Trigonal Ti3Mn2Al2B3 from first principles

The starting structure is that of Ti5Al2C3 (R-3m), with the Ti on one of its sites replaced by Mn, and C replaced by B.

Method
VASP relaxed the atoms and the lattice in PBE, with PBE PAW potentials (B, Al, Ti_pv, Mn_pv), a 520 eV cutoff, Gaussian smearing of 0.1 eV and 10×10×10 k-points along the computed cell's own vectors. The spins are collinear and spin–orbit coupling is left out, so no moment has an orbital part. An atom's moment is the part within a sphere round it, so the atoms' moments needn't add up to the cell's. In a test, such moments on V to Ni lay typically 0.2 to 0.4 μB from measured ordered moments. In a test, a search of spin orders like the one below ended with antiparallel spins for three in four known antiferromagnets, and with parallel ones for seven in eight ferromagnets.

Computing times, on virtual CPUs of a shared server
Method | k-points | Work | Runs | Total CPU time
PBE (VASP) | 10×10×10 | 1 cell of 10 atoms, relaxed | 7 | 15 h
A total includes any relaxation, mostly from another method's geometry, and further runs for band edges, spin states, other properties or references, whose cells and meshes can differ.

The PBE formation energy is against the pure elements, each relaxed by the same method, and has no fitted corrections. In a test on known compounds, such values lay typically 0.05 eV per atom from measured enthalpies, and over 0.18 in one case of ten. It doesn't show whether the crystal is stable against other compounds.

Results
Property | Method and value
Net spin moment of the 10-atom cell | PBE gives 2.71 μB
Formation energy | PBE gives −0.306 eV/atom
Volume | PBE gives 12.87 Å³ per atom

In PBE the state given has parallel spins, and no gap or one of under 0.1 eV. Its spins started with sizes of 4 μB on Mn. The crystal was first relaxed from a start with parallel spins, and two other patterns of signs were then tried at that geometry. The first state is the one given. The nearest other had antiparallel spins that cancel, and lay 2 meV per atom of Mn above it. So small a difference leaves the true order open. The relaxation kept the symmetry of the atoms and their starting spins. Any distortions of under 0.02 Å were then averaged out.

Structure
The crystal is trigonal, R-3m (No. 166, hexagonal axes), with a = 3.072 Å, c = 47.238 Å. These and the sites are of the conventional cell, and the computed one has 10 atoms.

Element | Site | Position | Spin moment in PBE (μB)
B | 6c | 0, 0, 0.1366 | −0.10
B | 3a | 0, 0, 0 | 0.00
Al | 6c | 0, 0, 0.4083 | −0.03
Ti | 3b | 0, 0, 1/2 | −0.14
Ti | 6c | 0, 0, 0.3069 | −0.04
Mn | 6c | 0, 0, 0.2164 | 1.69